Relaxed structures: SrCaSn

Films of SrCaSn with (010) faces were cut to different thicknesses. Each has the bulk's composition, and bare surfaces. The in-plane lattice was held at the bulk's, and all atoms relaxed.

SrCaSn (Pnma), relaxed in PBEsol (VASP):
{"group": "Pnma", "cell": {"a": 8.303, "b": 5.132, "c": 9.517}, "sites": [["Ca", "4c", 0.1511, 0.25, 0.9289], ["Sn", "4c", 0.2358, 0.75, 0.1084], ["Sr", "4c", 0.021, 0.25, 0.3159]]}

The (010) surface of SrCaSn (Pnma), 5.1 Å film, relaxed in PBEsol (VASP):
12
Lattice="9.5168 0 0 0 8.3026 0 0 0 15.5651" pbc="T T F"
Ca 3.549 2.923 6.155
Ca 1.21 7.074 6.155
Sr 7.679 3.997 6.668
Sr 6.596 8.149 6.668
Sn 0.666 1.838 6.945
Sn 4.093 5.989 6.945
Sn 5.424 2.313 8.62
Sn 8.851 6.465 8.62
Sr 2.921 0.154 8.898
Sr 1.837 4.305 8.898
Ca 8.307 1.229 9.411
Ca 5.968 5.38 9.411

The (010) surface of SrCaSn (Pnma), 7.7 Å film, relaxed in PBEsol (VASP):
18
Lattice="9.5168 0 0 0 8.3026 0 0 0 18.1302" pbc="T T F"
Ca 3.588 2.985 6.172
Ca 1.171 7.137 6.172
Sn 0.704 1.915 6.419
Sn 4.055 6.067 6.419
Sr 7.671 4.002 6.75
Sr 6.605 8.153 6.75
Sr 3.051 0.101 9.065
Ca 8.902 1.197 9.065
Sn 5.651 2.182 9.065
Sr 1.707 4.253 9.065
Ca 5.373 5.348 9.065
Sn 8.624 6.334 9.065
Sr 7.671 4.002 11.38
Sr 6.605 8.153 11.38
Sn 0.704 1.915 11.711
Sn 4.055 6.067 11.711
Ca 3.588 2.985 11.958
Ca 1.171 7.137 11.958

The (010) surface of SrCaSn (Pnma), 10.3 Å film, relaxed in PBEsol (VASP):
24
Lattice="9.5168 0 0 0 8.3026 0 0 0 20.6954" pbc="T T F"
Ca 3.662 3.032 6.257
Ca 1.096 7.184 6.257
Sn 0.776 1.97 6.605
Sn 3.982 6.121 6.605
Sr 7.686 3.987 6.73
Sr 6.589 8.138 6.73
Sn 5.676 2.229 8.868
Sn 8.599 6.38 8.868
Sr 3.032 0.151 9
Sr 1.727 4.302 9
Ca 8.8 1.276 9.171
Ca 5.475 5.427 9.171
Ca 4.042 2.875 11.524
Ca 0.717 7.027 11.524
Sr 7.79 4.001 11.695
Sr 6.485 8.152 11.695
Sn 0.917 1.922 11.828
Sn 3.841 6.073 11.828
Sr 2.928 0.164 13.965
Sr 1.831 4.316 13.965
Sn 5.534 2.181 14.091
Sn 8.741 6.333 14.091
Ca 8.421 1.119 14.438
Ca 5.854 5.27 14.438
